Relaxed structures: Si5C

One point defect at a time was put into Si5C: Si vacancy (next to 1 C); F interstitial. The perfect cell has 30 atoms. Its lattice was held, and the atoms relaxed.

A neutral Si vacancy (next to 1 C) in Si5C (Imm2), 30-atom cell, relaxed in PBEsol (VASP):
29
Lattice="-5.3056 5.4045 -2.5441 5.3056 5.4045 2.5441 7.0742 0 -5.0882" pbc="T T T"
Si 0.008 5.337 -6.088
Si 3.48 5.361 -6.078
Si 5.8 9.006 -5.181
Si 5.277 1.761 -5.064
C 5.293 5.379 -5.075
C 1.731 5.395 -5.046
Si 5.366 3.833 -3.968
Si 9.096 3.848 -3.962
Si 1.715 6.967 -3.95
Si 5.317 6.986 -4.025
Si 8.826 6.998 -4.021
Si 1.71 3.827 -3.946
Si 3.525 7.192 -2.56
Si 3.556 3.609 -2.498
Si 7.213 3.632 -2.525
Si -0.152 3.671 -2.516
Si 7.073 7.143 -2.527
C 3.522 10.777 -2.534
Si 0.002 7.217 -2.39
Si 3.585 1.519 -1.396
Si -0.001 1.554 -1.404
Si 3.29 9.241 -1.421
Si 3.603 5.418 -0.991
Si 7.047 5.394 -0.966
Si 0.014 5.39 -0.933
C 5.325 5.645 -0.152
Si 1.28 9.023 -0.085
Si 1.791 1.766 0.042
C 1.821 5.397 0.018

A neutral F interstitial in Si5C (Imm2), 30-atom cell, relaxed in PBEsol (VASP):
31
Lattice="-5.3056 5.4045 -2.5441 5.3056 5.4045 2.5441 7.0742 0 -5.0882" pbc="T T T"
Si 0.009 5.404 -6.091
Si 3.376 5.402 -6.062
Si 5.273 1.705 -5.176
Si 5.274 9.107 -5.181
C -1.686 5.403 -5.094
C 1.685 5.403 -5.064
C 5.018 5.403 -5.052
C 7.915 5.402 -4.588
Si 5.274 3.781 -4.069
Si 5.279 7.03 -4.078
Si 8.672 3.848 -3.972
Si 8.672 6.956 -3.969
Si 1.688 3.91 -3.893
Si 1.689 6.897 -3.894
Si 3.56 3.575 -2.569
Si 3.567 7.236 -2.581
Si 6.98 3.546 -2.47
Si 6.979 7.262 -2.47
Si -0.076 3.673 -2.439
Si -0.074 7.13 -2.438
Si 0.045 1.534 -1.504
Si 0.045 9.272 -1.507
Si 3.527 1.546 -1.433
Si 3.525 9.259 -1.434
Si 4.231 5.408 -1.295
Si 7.29 5.404 -1.054
Si -0.357 5.401 -0.871
F 3.14 5.436 -0.075
C 5.672 5.403 -0.06
Si 1.729 1.778 0.036
Si 1.728 9.025 0.036
